Relaxed structures: Ti2AlC

A uniaxial stress strained Ti2AlC along [1-100]. Positive strain is tensile. The atoms and the rest of the lattice relaxed, so that the only stress is the imposed one.

Ti2AlC (P63/mmc), relaxed in LDA (our DFT code):
{"group": "P6_3/mmc", "cell": {"a": 3.014, "c": 13.51}, "sites": [["Al", "2c", "1/3", "2/3", 0.25], ["C", "2a", 0, 0, 0], ["Ti", "4f", "1/3", "2/3", 0.5835]]}

Ti2AlC (P63/mmc), relaxed in MS-PBEl (VASP):
{"group": "P6_3/mmc", "cell": {"a": 3.07, "c": 13.726}, "sites": [["Al", "2c", "1/3", "2/3", 0.25], ["C", "2a", 0, 0, 0], ["Ti", "4f", "1/3", "2/3", 0.584]]}

Ti2AlC (P63/mmc), -1% uniaxial strain along [1-100], relaxed in r2SCAN (our DFT code):
{"group": "Cmcm", "cell": {"a": 3.06, "b": 5.238, "c": 13.74}, "sites": [["Al", "4c", 0, 0.3311, 0.75], ["C", "4a", 0, 0, 0], ["Ti", "8f", 0, 0.3336, 0.0836]]}

Ti2AlC (P63/mmc), -1% uniaxial strain along [1-100], relaxed in PBEsol (VASP):
{"group": "Cmcm", "cell": {"a": 3.043, "b": 5.21, "c": 13.663}, "sites": [["Al", "4c", 0, 0.331, 0.75], ["C", "4a", 0, 0, 0], ["Ti", "8f", 0, 0.3337, 0.0835]]}

Ti2AlC (P63/mmc), -1% uniaxial strain along [1-100], relaxed in LDA (our DFT code):
{"group": "Cmcm", "cell": {"a": 3.019, "b": 5.169, "c": 13.536}, "sites": [["Al", "4c", 0, 0.331, 0.75], ["C", "4a", 0, 0, 0], ["Ti", "8f", 0, 0.3338, 0.0836]]}

Ti2AlC (P63/mmc), -1% uniaxial strain along [1-100], relaxed in MS-PBEl (VASP):
{"group": "Cmcm", "cell": {"a": 3.076, "b": 5.265, "c": 13.749}, "sites": [["Al", "4c", 0, 0.3309, 0.75], ["C", "4a", 0, 0, 0], ["Ti", "8f", 0, 0.334, 0.084]]}

Ti2AlC (P63/mmc), -1% uniaxial strain along [1-100], relaxed in HSE06 (our DFT code):
{"group": "Cmcm", "cell": {"a": 3.049, "b": 5.219, "c": 13.672}, "sites": [["Al", "4c", 0, 0.3314, 0.75], ["C", "4a", 0, 0, 0], ["Ti", "8f", 0, 0.3336, 0.0833]]}

Ti2AlC (P63/mmc), -2% uniaxial strain along [1-100], relaxed in r2SCAN (our DFT code):
{"group": "Cmcm", "cell": {"a": 3.065, "b": 5.185, "c": 13.764}, "sites": [["Al", "4c", 0, 0.3287, 0.75], ["C", "4a", 0, 0, 0], ["Ti", "8f", 0, 0.334, 0.0837]]}

Ti2AlC (P63/mmc), -2% uniaxial strain along [1-100], relaxed in PBEsol (VASP):
{"group": "Cmcm", "cell": {"a": 3.049, "b": 5.157, "c": 13.689}, "sites": [["Al", "4c", 0, 0.3284, 0.75], ["C", "4a", 0, 0, 0], ["Ti", "8f", 0, 0.3342, 0.0836]]}

Ti2AlC (P63/mmc), -2% uniaxial strain along [1-100], relaxed in LDA (our DFT code):
{"group": "Cmcm", "cell": {"a": 3.025, "b": 5.116, "c": 13.563}, "sites": [["Al", "4c", 0, 0.3283, 0.75], ["C", "4a", 0, 0, 0], ["Ti", "8f", 0, 0.3343, 0.0837]]}

Ti2AlC (P63/mmc), -2% uniaxial strain along [1-100], relaxed in MS-PBEl (VASP):
{"group": "Cmcm", "cell": {"a": 3.081, "b": 5.211, "c": 13.772}, "sites": [["Al", "4c", 0, 0.3284, 0.75], ["C", "4a", 0, 0, 0], ["Ti", "8f", 0, 0.3347, 0.0841]]}

Ti2AlC (P63/mmc), -2% uniaxial strain along [1-100], relaxed in HSE06 (our DFT code):
{"group": "Cmcm", "cell": {"a": 3.054, "b": 5.167, "c": 13.696}, "sites": [["Al", "4c", 0, 0.3292, 0.75], ["C", "4a", 0, 0, 0], ["Ti", "8f", 0, 0.3339, 0.0834]]}

Ti2AlC (P63/mmc), -3% uniaxial strain along [1-100], relaxed in r2SCAN (our DFT code):
{"group": "Cmcm", "cell": {"a": 3.071, "b": 5.132, "c": 13.787}, "sites": [["Al", "4c", 0, 0.3259, 0.75], ["C", "4a", 0, 0, 0], ["Ti", "8f", 0, 0.3344, 0.0838]]}

Ti2AlC (P63/mmc), -3% uniaxial strain along [1-100], relaxed in PBEsol (VASP):
{"group": "Cmcm", "cell": {"a": 3.055, "b": 5.104, "c": 13.715}, "sites": [["Al", "4c", 0, 0.3255, 0.75], ["C", "4a", 0, 0, 0], ["Ti", "8f", 0, 0.3348, 0.0837]]}

Ti2AlC (P63/mmc), -3% uniaxial strain along [1-100], relaxed in LDA (our DFT code):
{"group": "Cmcm", "cell": {"a": 3.031, "b": 5.064, "c": 13.59}, "sites": [["Al", "4c", 0, 0.3253, 0.75], ["C", "4a", 0, 0, 0], ["Ti", "8f", 0, 0.3349, 0.0838]]}

Ti2AlC (P63/mmc), -3% uniaxial strain along [1-100], relaxed in MS-PBEl (VASP):
{"group": "Cmcm", "cell": {"a": 3.087, "b": 5.158, "c": 13.794}, "sites": [["Al", "4c", 0, 0.3258, 0.75], ["C", "4a", 0, 0, 0], ["Ti", "8f", 0, 0.3352, 0.0843]]}

Ti2AlC (P63/mmc), -3% uniaxial strain along [1-100], relaxed in HSE06 (our DFT code):
{"group": "Cmcm", "cell": {"a": 3.06, "b": 5.114, "c": 13.723}, "sites": [["Al", "4c", 0, 0.3266, 0.75], ["C", "4a", 0, 0, 0], ["Ti", "8f", 0, 0.3343, 0.0835]]}

Ti2AlC (P63/mmc), -3% uniaxial strain along [1-100], other dimensions held, relaxed in r2SCAN (our DFT code):
{"group": "Cmcm", "cell": {"a": 3.055, "b": 5.132, "c": 13.717}, "sites": [["Al", "4c", 0, 0.3269, 0.75], ["C", "4a", 0, 0, 0], ["Ti", "8f", 0, 0.3343, 0.0842]]}

Ti2AlC (P63/mmc), -3% uniaxial strain along [1-100], other dimensions held, relaxed in PBEsol (VASP):
{"group": "Cmcm", "cell": {"a": 3.038, "b": 5.104, "c": 13.637}, "sites": [["Al", "4c", 0, 0.3265, 0.75], ["C", "4a", 0, 0, 0], ["Ti", "8f", 0, 0.3346, 0.0841]]}

Ti2AlC (P63/mmc), -3% uniaxial strain along [1-100], other dimensions held, relaxed in LDA (our DFT code):
{"group": "Cmcm", "cell": {"a": 3.014, "b": 5.064, "c": 13.51}, "sites": [["Al", "4c", 0, 0.3264, 0.75], ["C", "4a", 0, 0, 0], ["Ti", "8f", 0, 0.3347, 0.0842]]}

Ti2AlC (P63/mmc), -3% uniaxial strain along [1-100], other dimensions held, relaxed in MS-PBEl (VASP):
{"group": "Cmcm", "cell": {"a": 3.07, "b": 5.158, "c": 13.727}, "sites": [["Al", "4c", 0, 0.3268, 0.75], ["C", "4a", 0, 0, 0], ["Ti", "8f", 0, 0.335, 0.0845]]}

Ti2AlC (P63/mmc), -3% uniaxial strain along [1-100], other dimensions held, relaxed in HSE06 (our DFT code):
{"group": "Cmcm", "cell": {"a": 3.044, "b": 5.114, "c": 13.649}, "sites": [["Al", "4c", 0, 0.3275, 0.75], ["C", "4a", 0, 0, 0], ["Ti", "8f", 0, 0.3342, 0.0838]]}
